Relaxed structures: Mg2PdAg

In Mg2PdAg, one Ag atom in 8 was replaced by Li or Pb. All runs used one cell of 32 atoms, in which the atoms and the lattice relaxed.

Mg2PdAg (P4/mmm), relaxed in PBE:
{"group": "P4/mmm", "cell": {"a": 3.242, "c": 6.624}, "sites": [["Ag", "1a", 0, 0, 0], ["Mg", "2h", 0.5, 0.5, 0.2666], ["Pd", "1b", 0, 0, 0.5]]}

Li substituting for Ag in Mg2PdAg (P4/mmm), 1 in 8, relaxed in PBE:
{"group": "I4/mmm", "cell": {"a": 9.156, "c": 13.304}, "sites": [["Ag", "2b", 0, 0, 0.5], ["Ag", "4c", 0, 0.5, 0], ["Ag", "8h", 0.2478, 0.2478, 0], ["Li", "2a", 0, 0, 0], ["Mg", "16n", 0, 0.2494, 0.367], ["Mg", "16n", 0, 0.2518, 0.1344], ["Pd", "4d", 0, 0.5, 0.25], ["Pd", "4e", 0, 0, 0.2484], ["Pd", "8f", 0.25, 0.25, 0.25]]}

Pb substituting for Ag in Mg2PdAg (P4/mmm), 1 in 8, relaxed in PBE:
{"group": "I4/mmm", "cell": {"a": 9.163, "c": 13.554}, "sites": [["Ag", "2b", 0, 0, 0.5], ["Ag", "4c", 0, 0.5, 0], ["Ag", "8h", 0.2469, 0.2469, 0.5], ["Mg", "16n", 0, 0.2486, 0.3661], ["Mg", "16n", 0, 0.2573, 0.1376], ["Pb", "2a", 0, 0, 0], ["Pd", "4d", 0, 0.5, 0.25], ["Pd", "4e", 0, 0, 0.2487], ["Pd", "8f", 0.25, 0.25, 0.25]]}
